Relaxed structures: ZrSnS3Se

Superlattices of ZrSnS3Se and HfSnS3Se were built with (0001) interfaces. Each has n planes of Zr and then n of Hf, and n was varied. Indices refer to the conventional cell of the ordered crystal (P3m1). Each stands free: its atoms and lattice relaxed, so the two kinds of layer share one in-plane lattice. The two pure crystals are given unstrained, in the same structure.

HfZrSn2S6Se2 (P3m1), 2 + 2 superlattice, relaxed in PBE+D3(BJ) (VASP):
{"group": "P3m1", "cell": {"a": 3.673, "c": 47.18}, "sites": [["Hf", "1b", "1/3", "2/3", 0.0293], ["Hf", "1b", "1/3", "2/3", 0.2794], ["S", "1a", 0, 0, 0.1252], ["S", "1a", 0, 0, 0.2499], ["S", "1a", 0, 0, 0.3754], ["S", "1a", 0, 0, 0.4995], ["S", "1a", 0, 0, 0.6252], ["S", "1a", 0, 0, 0.7493], ["S", "1a", 0, 0, 0.875], ["S", "1a", 0, 0, 0.9997], ["S", "1b", "1/3", "2/3", 0.1878], ["S", "1b", "1/3", "2/3", 0.4379], ["S", "1b", "1/3", "2/3", 0.6877], ["S", "1b", "1/3", "2/3", 0.9376], ["Se", "1c", "2/3", "1/3", 0.0637], ["Se", "1c", "2/3", "1/3", 0.3138], ["Se", "1c", "2/3", "1/3", 0.5645], ["Se", "1c", "2/3", "1/3", 0.8143], ["Sn", "1c", "2/3", "1/3", 0.1565], ["Sn", "1c", "2/3", "1/3", 0.4067], ["Sn", "1c", "2/3", "1/3", 0.6565], ["Sn", "1c", "2/3", "1/3", 0.9063], ["Zr", "1b", "1/3", "2/3", 0.5295], ["Zr", "1b", "1/3", "2/3", 0.7793]]}

HfSnS3Se (P3m1), relaxed in PBE+D3(BJ) (VASP):
{"group": "P3m1", "cell": {"a": 3.663, "c": 11.827}, "sites": [["Hf", "1a", 0, 0, 0.1174], ["S", "1a", 0, 0, 0.7511], ["S", "1b", "1/3", "2/3", 0.501], ["S", "1b", "1/3", "2/3", 0.9991], ["Se", "1c", "2/3", "1/3", 0.2551], ["Sn", "1c", "2/3", "1/3", 0.6263]]}
